Trigonal Lu2ScAlO6 from first principles

This crystal was derived from La2ScAlO6 (R-3; itself made from LaAlO3 by substitution) by replacing La by Lu.

How was it computed?
We optimised the atoms and lattice with plane-wave PBEsol in VASP, keeping the symmetry. For comparison we relaxed it with the machine-learned potential SevenNet-l3i5.

Computing times, on virtual CPUs of a shared server
Method | k-points | One run
PBEsol (VASP) | 5×5×5 | 2.7 min on 1 CPU
SevenNet-l3i5 | n/a | under 1 s on 1 CPU
One run is the wall time to compute the 10-atom cell from scratch, at fixed geometry with those k-points, plus any analysis of its bands, orbitals and charges, which differs between methods.

Where are the atoms?
{"space_group": "R-3 (No. 148, hexagonal axes)", "abc_angstrom": [5.434, 5.434, 13.13], "angles": [90, 90, 120], "sites": [["O", "18f", 0.029, 0.4102, 0.2527], ["Al", "3b", 0, 0, 0.5], ["Sc", "3a", 0, 0, 0], ["Lu", "6c", 0, 0, 0.2745]]}

Lu has 6 O at 2.17 to 2.39 Å; Sc has 6 O at 2.09 Å; Al has 6 O at 1.91 Å.

What does the calculation predict?
Property | PBEsol | SevenNet-l3i5
Band gap (eV) | 4.18 | n/a
Formation energy (eV/atom) | −3.442 | −3.395
Volume per atom (Å³) | 11.19 | 11.51
Bulk modulus (GPa) | n/a | 140
Harmonic-mean electron mass (m_e) | 0.534 | n/a

In PBEsol the gap is direct; the valence edge is mainly O p.

What is known of its stability?
At 0 K, SevenNet-l3i5 finds no imaginary vibration in a supercell of 80 atoms.